Relaxed structures: BaSrBiSbO6

One point defect at a time was put into BaSrBiSbO6: O vacancy (4-fold site); Sb interstitial; Li interstitial. The perfect cell has 30 atoms. Its lattice was held, and the atoms relaxed.

BaSrBiSbO6 (R3), relaxed in r2SCAN:
{"group": "R3", "cell": {"a": 6.049, "c": 14.472}, "sites": [["Ba", "3a", 0, 0, 0.0002], ["Bi", "3a", 0, 0, 0.7488], ["O", "9b", 0.0333, 0.5759, 0.9985], ["O", "9b", 0.1034, 0.3654, 0.8384], ["Sb", "3a", 0, 0, 0.2493], ["Sr", "3a", 0, 0, 0.4885]]}

BaSrBiSbO6 (R3), relaxed in PBEsol:
{"group": "R3", "cell": {"a": 6.039, "c": 14.404}, "sites": [["Ba", "3a", 0, 0, 0.0006], ["Bi", "3a", 0, 0, 0.7489], ["O", "9b", 0.0341, 0.5819, 0.9997], ["O", "9b", 0.0982, 0.3648, 0.8378], ["Sb", "3a", 0, 0, 0.2491], ["Sr", "3a", 0, 0, 0.4864]]}

A neutral O vacancy (4-fold site) in BaSrBiSbO6 (R3), 30-atom cell, relaxed in r2SCAN:
29
Lattice="-3.0247 5.239 0 3.0247 5.239 0 0 0 -14.4725" pbc="T T T"
Ba 2.904 5.152 -14.386
O 0.261 4.832 -14.327
Bi -0.156 6.917 -13.244
Sr -0.223 3.417 -12.218
O -0.635 8.757 -12.053
O -1.692 5.64 -11.996
O 1.664 6.425 -11.897
Sb 2.882 5.134 -10.752
O -1.51 3.942 -9.928
Ba 0.02 6.957 -9.648
O 0.419 1.535 -9.445
Bi 0.074 3.476 -8.524
O -0.315 5.588 -7.296
O -1.23 2.401 -7.155
Sr -2.876 5.394 -7.094
O -0.97 8.325 -7.124
Sb 0.112 7.072 -6.048
O 1.415 5.891 -5.108
O -1.449 6.45 -4.928
Ba 0.091 3.561 -4.837
O 0.435 8.532 -4.739
Bi -2.983 5.297 -3.57
O -0.519 2.03 -2.541
Sr -0.041 7.097 -2.424
O 1.553 4.006 -2.33
O -1.157 4.788 -2.259
Sb -0.062 3.463 -1.232
O 1.161 2.222 -0.27
O 1.357 8.073 -0.17

A neutral O vacancy (4-fold site) in BaSrBiSbO6 (R3), 30-atom cell, relaxed in PBEsol:
29
Lattice="-3.0197 5.2302 0 3.0197 5.2302 0 0 0 -14.4035" pbc="T T T"
Ba 2.881 5.131 -14.293
O 0.265 4.822 -14.233
Bi -0.175 6.9 -13.177
Sr -0.235 3.406 -12.158
O -1.686 5.597 -11.969
O -0.682 8.727 -11.967
O 1.656 6.425 -11.839
Sb 2.881 5.127 -10.687
O -1.499 3.923 -9.889
Ba 0.032 6.965 -9.605
O 0.45 1.527 -9.388
Bi 0.102 3.489 -8.477
O -0.305 5.585 -7.304
O -1.182 2.391 -7.084
Sr -2.854 5.414 -7.061
O -0.926 8.348 -7.125
Sb 0.118 7.062 -6.026
O 1.391 5.839 -5.074
O -1.495 6.445 -4.96
Ba 0.083 3.547 -4.801
O 0.434 8.499 -4.677
Bi -2.981 5.285 -3.552
O -0.534 2.038 -2.555
Sr -0.031 7.1 -2.408
O 1.584 3.981 -2.3
O -1.117 4.818 -2.278
Sb -0.069 3.462 -1.226
O 1.118 2.186 -0.245
O 1.306 8.084 -0.195

A neutral Sb interstitial in BaSrBiSbO6 (R3), 30-atom cell, relaxed in r2SCAN:
31
Lattice="-3.0247 5.239 0 3.0247 5.239 0 0 0 -14.4725" pbc="T T T"
O 0.932 2.206 -14.397
Ba 2.875 5.13 -14.436
O 0.209 4.793 -14.166
Bi -0.189 6.854 -13.371
Sr -0.187 3.353 -12.172
O -0.561 8.796 -12.248
O 1.708 6.331 -12.145
O -1.643 5.596 -12.018
Sb 2.751 5.073 -11.039
O 1.031 4.335 -10.164
Ba -0.231 6.768 -10.04
O -2.172 3.988 -9.854
O -0.214 1.271 -9.69
Bi -0.3 3.365 -8.621
O -1.262 7.832 -8.043
Sr 2.373 4.839 -7.845
O 0.087 5.411 -7.772
Sb -1.392 6.415 -6.615
O 0.025 2.692 -6.286
Sb 1.099 7.569 -5.996
O 1.764 5.846 -5.366
O -1.184 6.533 -4.358
O 0.887 8.568 -4.352
Ba 0.437 4 -4.265
Bi -2.736 5.452 -3.492
O -0.411 2.009 -2.384
Sr 0.1 7.219 -2.349
O -1.054 4.877 -2.088
O 1.616 3.919 -1.983
Sb -0.068 3.445 -1.062
O 1.25 8.089 -0.224

A neutral Sb interstitial in BaSrBiSbO6 (R3), 30-atom cell, relaxed in PBEsol:
31
Lattice="-3.0197 5.2302 0 3.0197 5.2302 0 0 0 -14.4035" pbc="T T T"
O 0.962 2.176 -14.371
Ba 2.887 5.117 -14.365
O 0.263 4.78 -14.079
Bi -0.166 6.844 -13.303
O -0.587 8.781 -12.201
Sr -0.164 3.361 -12.112
O 1.736 6.363 -12.087
O -1.611 5.557 -11.959
Sb 2.753 5.067 -10.981
O 1.015 4.358 -10.113
Ba -0.236 6.751 -9.974
O -2.186 3.948 -9.784
O -0.186 1.268 -9.61
Bi -0.308 3.356 -8.565
O -1.24 7.824 -7.989
Sr 2.355 4.82 -7.813
O 0.1 5.419 -7.704
Sb -1.438 6.375 -6.574
O 0.003 2.674 -6.264
Sb 1.056 7.532 -5.971
O 1.774 5.81 -5.316
O -1.158 6.479 -4.377
Ba 0.382 4 -4.257
O 0.845 8.566 -4.327
Bi -2.761 5.435 -3.476
O -0.436 2.039 -2.416
Sr 0.084 7.218 -2.347
O -1.036 4.906 -2.067
O 1.637 3.938 -2.013
Sb -0.055 3.451 -1.07
O 1.247 8.088 -0.219

A neutral Li interstitial in BaSrBiSbO6 (R3), 30-atom cell, relaxed in r2SCAN:
31
Lattice="-3.0247 5.239 0 3.0247 5.239 0 0 0 -14.4725" pbc="T T T"
O 1.093 2.407 -14.431
O -1.613 3.041 -14.41
Bi -0.149 6.976 -13.249
O -1.652 5.566 -12.367
Sr -0.129 3.462 -12.206
O -0.662 8.894 -11.875
O 1.707 6.401 -11.801
Sb -2.986 5.247 -10.947
O -1.452 4.19 -10.126
O 0.729 1.638 -9.931
Ba 0.323 7.138 -9.609
O 2.1 4.868 -9.228
Li -1.844 5.441 -8.813
Bi 0.169 3.461 -8.443
O -0.703 5.387 -7.386
O 1.647 7.481 -7.216
O 1.659 3.056 -6.923
Sr 2.774 5.239 -6.686
Sb -0.123 6.95 -5.991
O 1.173 5.779 -4.821
O -1.693 6.324 -4.815
Ba -0.127 3.409 -4.706
O 0.228 8.533 -4.684
Bi 2.921 5.162 -3.437
Sr -0.097 6.928 -2.506
O 1.488 3.759 -2.291
O -1.197 4.681 -2.286
O -0.62 1.909 -2.247
Sb -0.106 3.483 -1.143
O 0.29 5.13 -0.054
Ba 2.9 5.228 -0.001

A neutral Li interstitial in BaSrBiSbO6 (R3), 30-atom cell, relaxed in PBEsol:
31
Lattice="-3.0197 5.2302 0 3.0197 5.2302 0 0 0 -14.4035" pbc="T T T"
O -1.651 3.05 -14.351
O 1.043 2.365 -14.333
Bi -0.152 6.97 -13.189
O -1.645 5.527 -12.317
Sr -0.144 3.464 -12.169
O -0.695 8.876 -11.829
O 1.699 6.424 -11.748
Sb -2.992 5.237 -10.9
O -1.461 4.155 -10.067
O 0.747 1.639 -9.873
Ba 0.335 7.124 -9.56
O 2.063 4.87 -9.176
Li -1.831 5.428 -8.767
Bi 0.183 3.455 -8.42
O -0.7 5.378 -7.343
O 1.641 7.441 -7.188
O 1.668 3.076 -6.889
Sr 2.776 5.235 -6.636
Sb -0.107 6.938 -5.976
O 1.172 5.749 -4.794
O -1.703 6.336 -4.778
Ba -0.112 3.406 -4.683
O 0.265 8.531 -4.659
Bi 2.929 5.161 -3.411
Sr -0.087 6.928 -2.544
O -0.642 1.911 -2.26
O 1.509 3.728 -2.273
O -1.166 4.713 -2.281
Sb -0.108 3.476 -1.137
O 0.313 5.097 -0.007
Ba 2.891 5.218 0
